Relaxed structures: Br

Hydrostatic pressure was applied to Br. The atoms and the lattice relaxed at each pressure.

Br (C2/m), unstable to distortion according to a learned potential, relaxed in r2SCAN+D3(BJ) (our DFT code):
{"group": "C2/m", "cell": {"a": 7.062, "b": 4.055, "c": 5.255, "beta": 116.23}, "sites": [["Br", "4i", 0.1331, 0, 0.2305]]}

Br (C2/m), unstable to distortion according to a learned potential, relaxed in PBEsol+D3(BJ) (VASP) (doubtful: it relaxed to a cell whose proportions differ from the given one's by over 8%):
{"group": "C2/m", "cell": {"a": 6.953, "b": 3.671, "c": 5.1, "beta": 116.52}, "sites": [["Br", "4i", 0.1343, 0, 0.2499]]}

Br (C2/m), unstable to distortion according to a learned potential, relaxed in vdW-DF3-opt1 (Quantum ESPRESSO):
{"group": "C2/m", "cell": {"a": 7.051, "b": 3.754, "c": 5.182, "beta": 116.6}, "sites": [["Br", "4i", 0.1338, 0, 0.2484]]}

Br (C2/m), unstable to distortion according to a learned potential, relaxed in r2SCAN+rVV10 (VASP):
{"group": "C2/m", "cell": {"a": 6.958, "b": 4.005, "c": 5.213, "beta": 115.62}, "sites": [["Br", "4i", 0.1344, 0, 0.2307]]}

Br (C2/m), unstable to distortion according to a learned potential, relaxed in LDA (CP2K):
{"group": "C2/m", "cell": {"a": 6.943, "b": 3.703, "c": 5.111, "beta": 115.89}, "sites": [["Br", "4i", 0.1363, 0, 0.2529]]}

Br (C2/m), at 2 GPa, relaxed in r2SCAN+D3(BJ) (our DFT code):
{"group": "C2/m", "cell": {"a": 6.633, "b": 3.84, "c": 5.065, "beta": 114.22}, "sites": [["Br", "4i", 0.1374, 0, 0.2334]]}

Br (C2/m), at 2 GPa, relaxed in rVV10 (our DFT code):
{"group": "C2/m", "cell": {"a": 6.753, "b": 3.692, "c": 5.09, "beta": 114.08}, "sites": [["Br", "4i", 0.1369, 0, 0.2467]]}

Br (C2/m), at 2 GPa, relaxed in PBEsol+D3(BJ) (VASP):
{"group": "C2/m", "cell": {"a": 6.568, "b": 3.551, "c": 4.94, "beta": 113.99}, "sites": [["Br", "4i", 0.1377, 0, 0.249]]}

Br (C2/m), at 2 GPa, relaxed in vdW-DF3-opt1 (Quantum ESPRESSO):
{"group": "C2/m", "cell": {"a": 6.668, "b": 3.621, "c": 5.02, "beta": 114.17}, "sites": [["Br", "4i", 0.1373, 0, 0.248]]}

Br (C2/m), at 2 GPa, relaxed in r2SCAN+rVV10 (VASP):
{"group": "C2/m", "cell": {"a": 6.59, "b": 3.818, "c": 5.05, "beta": 113.98}, "sites": [["Br", "4i", 0.1382, 0, 0.2338]]}

Br (C2/m), at 2 GPa, relaxed in HSE06+D3(BJ) (our DFT code):
{"group": "C2/m", "cell": {"a": 6.571, "b": 3.837, "c": 5.048, "beta": 113.88}, "sites": [["Br", "4i", 0.136, 0, 0.2299]]}

Br (C2/m), at 2 GPa, relaxed in LDA (CP2K):
{"group": "C2/m", "cell": {"a": 6.581, "b": 3.584, "c": 4.96, "beta": 113.4}, "sites": [["Br", "4i", 0.1396, 0, 0.2512]]}

Br (C2/m), at 4 GPa, relaxed in r2SCAN+D3(BJ) (our DFT code):
{"group": "C2/m", "cell": {"a": 6.479, "b": 3.65, "c": 4.965, "beta": 113.24}, "sites": [["Br", "4i", 0.1374, 0, 0.2391]]}

Br (C2/m), at 4 GPa, relaxed in rVV10 (our DFT code):
{"group": "C2/m", "cell": {"a": 6.545, "b": 3.605, "c": 5.002, "beta": 112.87}, "sites": [["Br", "4i", 0.1388, 0, 0.2466]]}

Br (C2/m), at 4 GPa, relaxed in PBEsol+D3(BJ) (VASP):
{"group": "C2/m", "cell": {"a": 6.373, "b": 3.465, "c": 4.855, "beta": 112.68}, "sites": [["Br", "4i", 0.1396, 0, 0.2489]]}

Br (C2/m), at 4 GPa, relaxed in vdW-DF3-opt1 (Quantum ESPRESSO):
{"group": "C2/m", "cell": {"a": 6.459, "b": 3.536, "c": 4.931, "beta": 112.89}, "sites": [["Br", "4i", 0.1393, 0, 0.2479]]}

Br (C2/m), at 4 GPa, relaxed in r2SCAN+rVV10 (VASP):
{"group": "C2/m", "cell": {"a": 6.452, "b": 3.637, "c": 4.955, "beta": 113.02}, "sites": [["Br", "4i", 0.1379, 0, 0.2393]]}

Br (C2/m), at 4 GPa, relaxed in HSE06+D3(BJ) (our DFT code):
{"group": "C2/m", "cell": {"a": 6.368, "b": 3.697, "c": 4.935, "beta": 112.86}, "sites": [["Br", "4i", 0.1378, 0, 0.2326]]}

Br (C2/m), at 4 GPa, relaxed in LDA (CP2K):
{"group": "C2/m", "cell": {"a": 6.386, "b": 3.503, "c": 4.878, "beta": 112.1}, "sites": [["Br", "4i", 0.1415, 0, 0.2505]]}

Br (C2/m), at 6 GPa, relaxed in r2SCAN+D3(BJ) (our DFT code):
{"group": "C2/m", "cell": {"a": 6.337, "b": 3.566, "c": 4.898, "beta": 112.52}, "sites": [["Br", "4i", 0.1386, 0, 0.2408]]}

Br (C2/m), at 6 GPa, relaxed in rVV10 (our DFT code):
{"group": "C2/m", "cell": {"a": 6.401, "b": 3.537, "c": 4.937, "beta": 112.03}, "sites": [["Br", "4i", 0.1401, 0, 0.2467]]}

Br (C2/m), at 6 GPa, relaxed in PBEsol+D3(BJ) (VASP):
{"group": "C2/m", "cell": {"a": 6.235, "b": 3.394, "c": 4.793, "beta": 111.67}, "sites": [["Br", "4i", 0.1409, 0, 0.2489]]}

Br (C2/m), at 6 GPa, relaxed in vdW-DF3-opt1 (Quantum ESPRESSO):
{"group": "C2/m", "cell": {"a": 6.321, "b": 3.467, "c": 4.864, "beta": 111.95}, "sites": [["Br", "4i", 0.1406, 0, 0.2481]]}

Br (C2/m), at 6 GPa, relaxed in r2SCAN+rVV10 (VASP):
{"group": "C2/m", "cell": {"a": 6.321, "b": 3.552, "c": 4.893, "beta": 112.37}, "sites": [["Br", "4i", 0.139, 0, 0.2412]]}

Br (C2/m), at 6 GPa, relaxed in HSE06+D3(BJ) (our DFT code):
{"group": "C2/m", "cell": {"a": 6.184, "b": 3.633, "c": 4.884, "beta": 112.51}, "sites": [["Br", "4i", 0.1401, 0, 0.234]]}

Br (C2/m), at 6 GPa, relaxed in LDA (CP2K):
{"group": "C2/m", "cell": {"a": 6.257, "b": 3.406, "c": 4.831, "beta": 111.02}, "sites": [["Br", "4i", 0.1424, 0, 0.2503]]}
